Relaxed structures: Co6Pd

Biaxial strain was applied to Co6Pd in the (0001) plane. Positive strain is tensile. The atoms and the rest of the lattice relaxed, so that the only stress is the imposed one.

Co6Pd (P-3m1), -1.5% biaxial strain in the (0001) plane, spin-polarized, relaxed in PBEsol (VASP):
{"group": "P-3m1", "cell": {"a": 2.481, "c": 28.463}, "sites": [["Co", "2d", "1/3", "2/3", 0.2576], ["Co", "2d", "1/3", "2/3", 0.3962], ["Co", "2d", "1/3", "2/3", 0.5346], ["Co", "2d", "1/3", "2/3", 0.6727], ["Co", "2d", "1/3", "2/3", 0.8104], ["Co", "2d", "1/3", "2/3", 0.9665], ["Pd", "2d", "1/3", "2/3", 0.1116]]}

Co6Pd (P-3m1), -0.75% biaxial strain in the (0001) plane, spin-polarized, relaxed in PBEsol (VASP):
{"group": "P-3m1", "cell": {"a": 2.5, "c": 28.325}, "sites": [["Co", "2d", "1/3", "2/3", 0.2575], ["Co", "2d", "1/3", "2/3", 0.3962], ["Co", "2d", "1/3", "2/3", 0.5346], ["Co", "2d", "1/3", "2/3", 0.6727], ["Co", "2d", "1/3", "2/3", 0.8105], ["Co", "2d", "1/3", "2/3", 0.9665], ["Pd", "2d", "1/3", "2/3", 0.1116]]}

Co6Pd (P-3m1), +0.75% biaxial strain in the (0001) plane, spin-polarized, relaxed in PBEsol (VASP):
{"group": "P-3m1", "cell": {"a": 2.538, "c": 28.061}, "sites": [["Co", "2d", "1/3", "2/3", 0.2573], ["Co", "2d", "1/3", "2/3", 0.3961], ["Co", "2d", "1/3", "2/3", 0.5346], ["Co", "2d", "1/3", "2/3", 0.6728], ["Co", "2d", "1/3", "2/3", 0.8107], ["Co", "2d", "1/3", "2/3", 0.9664], ["Pd", "2d", "1/3", "2/3", 0.1115]]}

Co6Pd (P-3m1), +1.5% biaxial strain in the (0001) plane, spin-polarized, relaxed in PBEsol (VASP):
{"group": "P-3m1", "cell": {"a": 2.557, "c": 27.931}, "sites": [["Co", "2d", "1/3", "2/3", 0.2573], ["Co", "2d", "1/3", "2/3", 0.3961], ["Co", "2d", "1/3", "2/3", 0.5346], ["Co", "2d", "1/3", "2/3", 0.6729], ["Co", "2d", "1/3", "2/3", 0.8108], ["Co", "2d", "1/3", "2/3", 0.9664], ["Pd", "2d", "1/3", "2/3", 0.1115]]}

Co6Pd (P-3m1), +1.5% biaxial strain in the (0001) plane, other dimensions held, spin-polarized, relaxed in PBEsol (VASP):
{"group": "P-3m1", "cell": {"a": 2.557, "c": 28.191}, "sites": [["Co", "2d", "1/3", "2/3", 0.2573], ["Co", "2d", "1/3", "2/3", 0.3961], ["Co", "2d", "1/3", "2/3", 0.5346], ["Co", "2d", "1/3", "2/3", 0.6728], ["Co", "2d", "1/3", "2/3", 0.8107], ["Co", "2d", "1/3", "2/3", 0.9665], ["Pd", "2d", "1/3", "2/3", 0.1115]]}
